RuFeCd2O6 (Cmcm)

The starting structure is that of Mg2BiVO6 (Cmcm), with V replaced by Fe, Mg replaced by Cd, and Bi replaced by Ru.

Method
VASP relaxed the atoms and the lattice in PBE+U, with PBE PAW potentials (O, Fe_pv, Ru_pv, Cd), a 520 eV cutoff, Gaussian smearing of 0.05 eV, U = 5.3 eV on Fe d and 3×3×4 k-points along the computed cell's own vectors. r2SCAN was run once at that geometry, with no U, from the same starting spins. The spins are collinear and spin–orbit coupling is left out, so no moment has an orbital part. An atom's moment is the part within a sphere round it, so the atoms' moments needn't add up to the cell's. In a test, such moments on V to Ni lay typically 0.2 to 0.4 μB from measured ordered moments. In a test, a search of spin orders like the one below ended with antiparallel spins for three in four known antiferromagnets, and with parallel ones for seven in eight ferromagnets.

Computing times, on virtual CPUs of a shared server
Method | k-points | Work | Runs | Total CPU time
PBE+U (VASP) | 3×3×4 | 1 cell of 20 atoms, relaxed | 5 | 2.7 h
r2SCAN (VASP) | 3×3×4 | 1 cell of 20 atoms, fixed geometry | 1 | 54 min
A total includes any relaxation, mostly from another method's geometry, and further runs for band edges, spin states, other properties or references, whose cells and meshes can differ.

A machine-learned potential finds that the relaxed structure, once disturbed, distorts and gains about 109 meV per atom or more. The atoms moved far, or the cell changed much in shape, as it relaxed. So its bonds may not be those of the starting structure. In a metal, r2SCAN tends to overstate moments. The PBE+U formation energy is against the pure elements, each relaxed by the same method but with no U on Fe. It includes the fitted corrections of Wang et al. (2021) that the Materials Project uses: −0.687 eV for each O and −2.256 eV for each Fe. In a test on known compounds, such values lay typically 0.05 eV per atom from measured enthalpies, and over 0.18 in one case of ten. It doesn't show whether the crystal is stable against other compounds.

Structure
The crystal is orthorhombic (Cmcm). Its 20-atom cell in POSCAR format:
RuFeCd2O6
1.0
4.8189 -6.4679 0
4.8189 6.4679 0
0 0 5.6423
O Fe Ru Cd
12 2 2 4
Direct
0.3042 0.9546 0.25
0.6958 0.0454 0.75
0.9546 0.3042 0.75
0.0454 0.6958 0.25
0.6202 0.3798 0.4997
0.3798 0.6202 0.9997
0.3798 0.6202 0.5003
0.6202 0.3798 0.0003
0.1213 0.1213 0
0.8787 0.8787 0.5
0.1213 0.1213 0.5
0.8787 0.8787 0
0.2889 0.7111 0.25
0.7111 0.2889 0.75
0.9451 0.0549 0.75
0.0549 0.9451 0.25
0.4392 0.2232 0.25
0.5608 0.7768 0.75
0.7768 0.5608 0.25
0.2232 0.4392 0.75

Spin moments in μB, in the same order of atoms:
PBE+U: 0.07 0.07 0.07 0.07 0.16 0.16 0.16 0.16 0.00 0.00 0.00 0.00 4.18 4.18 −0.12 −0.12 0.03 0.03 0.03 0.03
r2SCAN: 0.16 0.16 0.16 0.16 0.21 0.21 0.21 0.21 0.04 0.04 0.04 0.04 3.98 3.98 0.72 0.72 0.04 0.04 0.04 0.04

Results
Net spin moment of the 20-atom cell: PBE+U gives 9.50 μB, r2SCAN gives 11.87 μB
Formation energy: PBE+U gives −1.271 eV/atom
Volume: PBE+U gives 17.59 Å³ per atom

In PBE+U the state given has parallel spins, and no gap or one of under 0.1 eV. Its spins started with sizes of 5 μB on Fe and 2 μB on Ru. The crystal was first relaxed from a start with parallel spins, and one other pattern of signs was then tried at that geometry. The first state is the one given. The other had antiparallel spins that cancel, and lay 3 meV per atom of Fe above it. So small a difference leaves the true order open. The relaxation kept the symmetry of the atoms and their starting spins. Any distortions of under 0.02 Å were then averaged out. r2SCAN reached another spin state than PBE+U did.